Relaxed structures: MgLaNO

In MgLaNO, one Mg atom in 8 was replaced by Ga, Sb or Bi. All runs used one cell of 32 atoms, in which the atoms and the lattice relaxed.

MgLaNO (Pca21), relaxed in r2SCAN+D3(BJ):
{"group": "Pca2_1", "cell": {"a": 5.693, "b": 8.102, "c": 5.372}, "sites": [["La", "4a", 0.026, 0.153, 0.9947], ["Mg", "4a", 0.0637, 0.6023, 0.009], ["N", "4a", 0.044, 0.148, 0.4681], ["O", "4a", 0.1176, 0.5796, 0.3695]]}

Ga substituting for Mg in MgLaNO (Pca21), 1 in 8, relaxed in r2SCAN:
32
Lattice="-5.6638 0.0053 -5.3773 5.6631 0.0008 -5.3766 0.0032 -8.169 0.0046" pbc="T T T"
O 0.654 -3.486 -8.84
N 0.157 -6.973 -8.229
N -2.639 -1.217 -8.203
La 2.696 -6.954 -8.137
La -0.136 -1.206 -8.109
Mg -0.396 -4.937 -8.027
Mg 2.465 -3.243 -8.028
O -0.671 -4.705 -6.083
O 2.174 -3.444 -6.086
O -3.545 -3.465 -6.031
La -5.525 -6.971 -5.452
N -3.049 -6.961 -5.512
N 2.697 -6.959 -5.528
La -2.676 -1.187 -5.456
N -0.145 -1.183 -5.518
La 2.937 -1.229 -5.451
La 0.16 -6.916 -5.445
Mg -2.466 -4.939 -5.299
Mg 3.212 -4.904 -5.311
Ga -5.278 -3.164 -5.318
Mg 0.37 -3.247 -5.319
O -2.178 -4.737 -3.354
O 3.456 -4.722 -3.367
O 0.637 -3.433 -3.375
N -2.654 -1.217 -2.851
N 0.175 -6.947 -2.794
La 2.701 -6.949 -2.761
La -0.14 -1.214 -2.805
Mg -0.367 -4.91 -2.614
Mg 2.442 -3.242 -2.626
O -0.584 -4.625 -0.624
N -0.104 -1.325 -0.131

Ga substituting for Mg in MgLaNO (Pca21), 1 in 8, relaxed in PBEsol:
32
Lattice="-5.5967 0.0055 -5.3361 5.596 0.0011 -5.3353 0.0031 -8.1968 0.0049" pbc="T T T"
O 0.626 -3.464 -8.754
N 0.152 -7.013 -8.175
La 2.674 -6.988 -8.079
N -2.608 -1.205 -8.148
La -0.121 -1.202 -8.051
Mg -0.376 -4.967 -7.973
Mg 2.454 -3.239 -7.973
O -0.643 -4.755 -6.023
O -3.48 -3.445 -5.97
O 2.168 -3.423 -6.026
N -3.015 -7.001 -5.476
N 2.669 -6.996 -5.493
N -0.141 -1.173 -5.483
La -5.479 -7.009 -5.414
La 0.146 -6.95 -5.405
La -2.656 -1.182 -5.417
La 2.888 -1.222 -5.411
Mg -2.454 -4.971 -5.264
Mg 3.16 -4.931 -5.276
Ga -5.228 -3.159 -5.28
Mg 0.349 -3.247 -5.283
O -2.172 -4.783 -3.313
O 3.392 -4.769 -3.325
O 0.608 -3.414 -3.334
N 0.17 -6.987 -2.781
N -2.623 -1.205 -2.837
La -0.126 -1.208 -2.785
La 2.681 -6.983 -2.741
Mg -0.346 -4.939 -2.596
Mg 2.429 -3.239 -2.612
O -0.553 -4.668 -0.6
N -0.103 -1.31 -0.135

Ga substituting for Mg in MgLaNO (Pca21), 1 in 8, relaxed in r2SCAN+D3(BJ):
32
Lattice="-5.6182 0.0049 -5.3588 5.6179 0.0015 -5.3584 0.0024 -8.1555 0.0048" pbc="T T T"
O 0.652 -3.482 -8.815
N 0.146 -6.963 -8.196
N -2.625 -1.213 -8.171
La 2.684 -6.94 -8.105
La -0.123 -1.207 -8.076
Mg -0.384 -4.928 -8
Mg 2.453 -3.237 -8.003
O -0.671 -4.695 -6.068
O 2.151 -3.442 -6.073
O -3.518 -3.46 -6.018
N -3.016 -6.951 -5.491
N 2.685 -6.947 -5.507
N -0.133 -1.18 -5.496
La -5.495 -6.959 -5.429
La 0.148 -6.9 -5.421
La -2.662 -1.187 -5.433
La 2.901 -1.229 -5.427
Mg -2.456 -4.932 -5.282
Mg 3.178 -4.896 -5.296
Ga -5.244 -3.159 -5.302
Mg 0.358 -3.241 -5.301
O 3.433 -4.712 -3.362
O 0.636 -3.429 -3.369
O -2.157 -4.728 -3.349
N 0.164 -6.937 -2.782
N -2.642 -1.214 -2.837
La -0.128 -1.213 -2.79
La 2.69 -6.935 -2.746
Mg -0.356 -4.902 -2.606
Mg 2.432 -3.236 -2.618
O -0.584 -4.617 -0.628
N -0.1 -1.319 -0.128

Ga substituting for Mg in MgLaNO (Pca21), 1 in 8, relaxed in HSE06:
32
Lattice="-5.6692 0.004 -5.3451 5.6702 0.0014 -5.3462 0.0019 -8.1714 0.004" pbc="T T T"
O 0.642 -3.472 -8.77
N 0.172 -6.973 -8.185
N -2.632 -1.218 -8.161
La 2.687 -6.957 -8.104
La -0.146 -1.202 -8.073
Mg -0.401 -4.941 -7.977
Mg 2.463 -3.241 -7.978
O -0.657 -4.72 -6.028
O -3.539 -3.454 -5.977
O 2.19 -3.433 -6.031
N -3.062 -6.963 -5.489
N 2.687 -6.959 -5.504
N -0.163 -1.189 -5.495
La -5.519 -6.978 -5.435
La 0.172 -6.921 -5.428
La -2.668 -1.185 -5.438
La 2.958 -1.227 -5.434
Mg -2.461 -4.944 -5.268
Mg 3.221 -4.908 -5.278
Ga -5.278 -3.168 -5.282
Mg 0.377 -3.246 -5.285
O -2.194 -4.748 -3.318
O 3.449 -4.733 -3.33
O 0.626 -3.424 -3.337
La 2.69 -6.953 -2.759
N 0.187 -6.947 -2.786
N -2.647 -1.218 -2.836
La -0.151 -1.212 -2.804
Mg -0.374 -4.914 -2.6
Mg 2.438 -3.239 -2.612
O -0.573 -4.639 -0.603
N -0.119 -1.332 -0.141

Sb substituting for Mg in MgLaNO (Pca21), 1 in 8, spin-polarized, relaxed in r2SCAN:
32
Lattice="-5.647 -0.0278 -5.4166 5.698 0.0086 -5.4707 -0.0261 -8.2342 -0.014" pbc="T T T"
O 0.78 -3.465 -8.93
N 0.349 -6.98 -8.296
N -2.527 -1.267 -8.287
Mg -0.314 -4.958 -8.113
Mg 2.605 -3.261 -8.118
La -0.07 -1.177 -8.135
La 2.88 -6.886 -8.035
O 4.554 -5.467 -6.536
O -0.698 -4.697 -6.208
O 2.161 -3.485 -6.199
O -3.633 -3.486 -6.097
N -2.949 -7.036 -5.647
N -0.146 -1.223 -5.563
N 2.482 -7.143 -5.489
La 0.065 -6.963 -5.508
La 2.889 -1.266 -5.461
La -5.407 -6.94 -5.381
Mg -2.483 -4.969 -5.421
Mg 3.095 -5.014 -5.36
Mg 0.355 -3.283 -5.406
Sb -5.633 -3.081 -5.439
La -2.692 -1.193 -5.409
N -5.47 -1.062 -5.419
O -2.162 -4.733 -3.536
O 0.719 -3.489 -3.482
O 3.496 -4.81 -3.433
N 0.256 -7.043 -3.054
La 2.65 -7.002 -2.833
Mg -0.354 -4.984 -2.773
N -2.504 -1.195 -2.788
La -0.072 -1.236 -2.833
Mg 2.51 -3.282 -2.67

Sb substituting for Mg in MgLaNO (Pca21), 1 in 8, spin-polarized, relaxed in PBEsol (doubtful):
32
Lattice="-5.4991 -0.0484 -5.3508 5.4761 0.0112 -5.3285 -0.0416 -8.4563 -0.0272" pbc="T T T"
Sb -0.041 -3.185 -10.686
O 0.579 -3.574 -8.746
N -2.582 -1.313 -8.152
N 0.135 -7.231 -8.144
La 2.658 -7.203 -8.052
Mg -0.392 -5.145 -7.964
Mg 2.447 -3.357 -7.962
La -0.047 -1.207 -8.008
O -0.696 -4.874 -6.033
O -3.599 -3.611 -5.993
O 2.09 -3.556 -6.032
N -2.872 -7.268 -5.521
N 2.51 -7.28 -5.473
La 0.014 -7.174 -5.453
N -0.057 -1.222 -5.464
La -5.362 -7.254 -5.4
La 2.755 -1.276 -5.417
La -2.664 -1.249 -5.406
N -5.196 -1.145 -5.377
Mg -2.513 -5.158 -5.314
Mg 2.993 -5.151 -5.3
Mg 0.286 -3.358 -5.288
O -2.216 -4.981 -3.379
O 3.27 -4.965 -3.33
O 0.537 -3.514 -3.333
N 0.128 -7.249 -2.943
La 2.6 -7.225 -2.808
N -2.584 -1.257 -2.803
La -0.052 -1.224 -2.821
Mg -0.353 -5.156 -2.723
Mg 2.384 -3.351 -2.636
O -0.681 -5.22 -0.796

Sb substituting for Mg in MgLaNO (Pca21), 1 in 8, spin-polarized, relaxed in r2SCAN+D3(BJ):
32
Lattice="-5.5906 -0.023 -5.397 5.6402 0.0082 -5.45 -0.0221 -8.2172 -0.0106" pbc="T T T"
O 0.779 -3.467 -8.92
N 0.341 -6.967 -8.251
N -2.506 -1.261 -8.238
Mg -0.295 -4.943 -8.084
Mg 2.592 -3.254 -8.091
La -0.047 -1.18 -8.101
La 2.866 -6.871 -8.005
O 4.528 -5.418 -6.5
O -0.708 -4.675 -6.196
O 2.124 -3.484 -6.191
O -3.628 -3.495 -6.09
N -2.907 -7.025 -5.61
N 2.475 -7.123 -5.465
La 0.056 -6.939 -5.479
N -0.127 -1.212 -5.536
La -5.362 -6.922 -5.352
Mg -2.477 -4.957 -5.4
Mg 0.337 -3.272 -5.387
La 2.847 -1.263 -5.438
La -2.675 -1.2 -5.388
N -5.41 -1.053 -5.393
Mg 3.052 -4.999 -5.339
O -2.126 -4.72 -3.528
O 0.724 -3.478 -3.479
O 3.47 -4.802 -3.426
N 0.251 -7.027 -3.025
La 2.648 -6.988 -2.81
Mg -0.328 -4.967 -2.759
N -2.496 -1.189 -2.776
La -0.058 -1.233 -2.813
Mg 2.501 -3.278 -2.659
Sb -0.02 -3.047 -0.031

Sb substituting for Mg in MgLaNO (Pca21), 1 in 8, spin-polarized, relaxed in HSE06:
32
Lattice="-5.6516 -0.0308 -5.3962 5.706 0.0077 -5.4536 -0.0277 -8.2213 -0.0169" pbc="T T T"
O 0.774 -3.449 -8.889
N 0.357 -6.976 -8.281
N -2.521 -1.264 -8.273
Mg -0.321 -4.958 -8.085
Mg 2.606 -3.254 -8.09
La -0.079 -1.173 -8.111
La 2.881 -6.88 -8.01
O 4.568 -5.471 -6.51
O -0.677 -4.708 -6.172
O 2.18 -3.465 -6.164
O -3.622 -3.46 -6.057
N -2.964 -7.025 -5.644
N -0.17 -1.225 -5.552
N 2.48 -7.139 -5.483
La 0.077 -6.963 -5.497
La -5.405 -6.944 -5.371
Mg -2.475 -4.965 -5.405
Mg 0.365 -3.278 -5.388
Sb -5.621 -3.084 -5.413
La 2.919 -1.264 -5.446
La -2.686 -1.183 -5.394
N -5.503 -1.071 -5.403
Mg 3.112 -5.005 -5.341
O -2.18 -4.737 -3.514
O 0.709 -3.478 -3.461
O 3.487 -4.808 -3.406
N 0.26 -7.038 -3.054
La 2.639 -6.994 -2.839
Mg -0.365 -4.981 -2.766
N -2.494 -1.191 -2.79
La -0.081 -1.236 -2.831
Mg 2.504 -3.27 -2.663

Bi substituting for Mg in MgLaNO (Pca21), 1 in 8, relaxed in r2SCAN:
32
Lattice="-5.7662 -0.0573 -5.4394 5.7657 0.0127 -5.439 -0.0503 -8.243 -0.0336" pbc="T T T"
O 0.623 -3.4 -8.46
N 0.219 -6.999 -8.391
N -2.666 -1.242 -8.369
La 2.68 -6.974 -8.257
La -0.173 -1.163 -8.162
Mg -0.431 -5.021 -8.022
Mg 2.546 -3.248 -8.007
O -3.408 -3.463 -6.214
O -0.636 -4.836 -6.061
O 2.279 -3.418 -6.034
La -5.643 -7.085 -5.581
N 2.554 -7.051 -5.567
N -3.193 -7.025 -5.649
N -0.228 -1.257 -5.573
La 0.128 -7.043 -5.538
La -2.689 -1.208 -5.519
La 3.016 -1.195 -5.51
Mg -2.488 -5.028 -5.431
Mg 3.157 -5.035 -5.385
Mg 0.398 -3.291 -5.408
Bi -5.433 -3.456 -5.299
O -2.343 -4.76 -3.498
O 3.566 -4.761 -3.449
O 0.636 -3.493 -3.401
N 0.182 -7.059 -3.008
La 2.641 -6.993 -2.865
Mg -0.475 -5.029 -2.862
N -2.648 -1.222 -2.884
La -0.171 -1.239 -2.885
Mg 2.514 -3.234 -2.766
O -0.947 -5.077 -0.973
N -0.144 -1.295 -0.152

Bi substituting for Mg in MgLaNO (Pca21), 1 in 8, relaxed in PBEsol:
32
Lattice="-5.6287 -0.0458 -5.3776 5.6196 0.0088 -5.3679 -0.0373 -8.3633 -0.027" pbc="T T T"
O 0.583 -3.431 -8.395
N 0.205 -7.116 -8.274
N -2.616 -1.246 -8.253
La 2.673 -7.087 -8.139
La -0.122 -1.162 -8.073
Mg -0.386 -5.105 -7.93
Mg 2.512 -3.287 -7.927
O -3.347 -3.49 -6.089
O -0.586 -4.915 -5.966
O 2.266 -3.441 -5.944
N -3.048 -7.149 -5.579
La -5.512 -7.184 -5.504
La 0.082 -7.153 -5.48
N 2.508 -7.176 -5.49
N -0.192 -1.252 -5.511
La -2.663 -1.21 -5.46
Mg -2.455 -5.107 -5.368
La 2.904 -1.192 -5.449
Mg 3.046 -5.128 -5.315
Bi -5.4 -3.429 -5.27
Mg 0.369 -3.311 -5.338
O -2.308 -4.868 -3.432
O 3.447 -4.874 -3.37
O 0.587 -3.494 -3.328
N 0.172 -7.177 -2.983
N -2.61 -1.22 -2.858
La -0.129 -1.227 -2.851
La 2.624 -7.119 -2.829
Mg -0.422 -5.115 -2.839
Mg 2.474 -3.276 -2.719
O -0.897 -5.229 -0.952
N -0.116 -1.229 -0.152

Bi substituting for Mg in MgLaNO (Pca21), 1 in 8, relaxed in r2SCAN+D3(BJ):
32
Lattice="-5.6639 -0.0544 -5.4129 5.6615 0.009 -5.4103 -0.0443 -8.291 -0.0339" pbc="T T T"
O 0.618 -3.421 -8.458
N 0.207 -7.038 -8.337
N -2.635 -1.256 -8.309
La 2.683 -7.008 -8.194
La -0.129 -1.165 -8.117
Mg -0.398 -5.049 -7.987
Mg 2.525 -3.27 -7.974
O -3.386 -3.491 -6.166
O -0.617 -4.853 -6.041
O 2.251 -3.44 -6.01
N -3.085 -7.072 -5.62
La -5.552 -7.117 -5.542
La 0.09 -7.085 -5.515
N 2.521 -7.103 -5.523
N -0.192 -1.264 -5.543
La -2.671 -1.216 -5.485
La 2.933 -1.199 -5.479
Mg -2.46 -5.056 -5.411
Mg 3.076 -5.074 -5.355
Mg 0.38 -3.305 -5.374
Bi -5.406 -3.45 -5.284
O -2.302 -4.787 -3.494
O 3.501 -4.795 -3.43
O 0.621 -3.506 -3.382
N 0.165 -7.104 -3.003
Mg -0.444 -5.063 -2.861
N -2.621 -1.224 -2.861
La -0.135 -1.236 -2.864
La 2.626 -7.042 -2.849
Mg 2.483 -3.258 -2.74
O -0.954 -5.164 -0.999
N -0.101 -1.264 -0.143

Bi substituting for Mg in MgLaNO (Pca21), 1 in 8, relaxed in HSE06:
32
Lattice="-5.7947 -0.0614 -5.411 5.7968 0.0149 -5.4133 -0.0551 -8.2134 -0.035" pbc="T T T"
N 0.211 -6.98 -8.363
O 0.611 -3.384 -8.413
N -2.675 -1.232 -8.333
La 2.664 -6.962 -8.237
La -0.188 -1.158 -8.133
Mg -0.451 -5.007 -7.982
Mg 2.54 -3.233 -7.967
O -3.399 -3.435 -6.17
O -0.63 -4.829 -6.015
O 2.295 -3.401 -5.992
La -5.671 -7.075 -5.569
N -3.226 -7.001 -5.631
N 2.569 -7.026 -5.562
La 0.15 -7.02 -5.515
La -2.68 -1.192 -5.505
N -0.231 -1.246 -5.55
La 3.049 -1.188 -5.491
Mg -2.488 -5.015 -5.401
Mg 3.189 -5.017 -5.363
Mg 0.411 -3.277 -5.38
Bi -5.415 -3.453 -5.274
O -2.37 -4.757 -3.462
O 3.567 -4.747 -3.419
O 0.626 -3.474 -3.365
N 0.182 -7.038 -2.989
La 2.64 -6.969 -2.858
N -2.666 -1.219 -2.881
La -0.19 -1.233 -2.882
Mg -0.496 -5.014 -2.84
Mg 2.514 -3.214 -2.754
O -0.925 -5.039 -0.938
N -0.163 -1.322 -0.152
